Relaxed structures: Mo2C

Films of Mo2C with (010) faces were cut to different thicknesses. Each has the bulk's composition, and bare surfaces. The in-plane lattice was held at the bulk's, and all atoms relaxed.

Mo2C (Pbcn), relaxed in PBEsol (GPAW):
{"group": "Pbcn", "cell": {"a": 4.703, "b": 6.007, "c": 5.174}, "sites": [["C", "4c", 0, 0.3772, 0.75], ["Mo", "8d", 0.2463, 0.123, 0.5796]]}

The (010) surface of Mo2C (Pbcn), 6.0 Å film, relaxed in PBEsol (GPAW):
12
Lattice="5.1737 0 0 0 4.7027 0 0 0 17.4879" pbc="T T F"
C 3.88 0 6.442
Mo 0.271 1.253 6.737
Mo 2.315 3.45 6.737
Mo 3 1.276 7.894
Mo 4.761 3.426 7.894
C 1.293 0 7.976
C 3.88 2.351 9.512
Mo 0.413 1.075 9.594
Mo 2.174 3.628 9.594
Mo 2.858 1.098 10.751
Mo 4.902 3.604 10.751
C 1.293 2.351 11.046

The (010) surface of Mo2C (Pbcn), 9.0 Å film, relaxed in PBEsol (GPAW):
18
Lattice="5.1737 0 0 0 4.7027 0 0 0 20.4956" pbc="T T F"
C 3.88 0 6.447
Mo 0.26 1.258 6.738
Mo 2.326 3.444 6.738
C 1.293 0 7.938
Mo 2.981 1.261 7.927
Mo 4.78 3.442 7.927
Mo 0.45 1.125 9.53
C 3.88 2.351 9.489
Mo 2.137 3.577 9.53
Mo 3.037 1.125 10.966
C 1.293 2.351 11.007
Mo 4.723 3.577 10.966
C 3.88 0 12.558
Mo 0.394 1.261 12.568
Mo 2.193 3.442 12.568
Mo 2.847 1.258 13.758
Mo 4.913 3.444 13.758
C 1.293 0 14.048

The (010) surface of Mo2C (Pbcn), 12.0 Å film, relaxed in PBEsol (GPAW):
24
Lattice="5.1737 0 0 0 4.7027 0 0 0 23.5033" pbc="T T F"
C 3.88 0 6.439
Mo 0.257 1.254 6.734
Mo 2.33 3.448 6.734
C 1.293 0 7.936
Mo 2.985 1.253 7.931
Mo 4.775 3.45 7.931
Mo 0.434 1.125 9.526
C 3.88 2.351 9.488
Mo 2.153 3.578 9.526
Mo 3.011 1.162 10.995
C 1.293 2.351 10.979
Mo 4.75 3.54 10.995
C 3.88 0 12.524
Mo 0.424 1.189 12.508
Mo 2.163 3.514 12.508
C 1.293 0 14.016
Mo 3.021 1.226 13.977
Mo 4.74 3.476 13.977
Mo 0.398 1.098 15.573
C 3.88 2.351 15.568
Mo 2.188 3.604 15.573
Mo 2.843 1.097 16.77
Mo 4.917 3.606 16.77
C 1.293 2.351 17.064
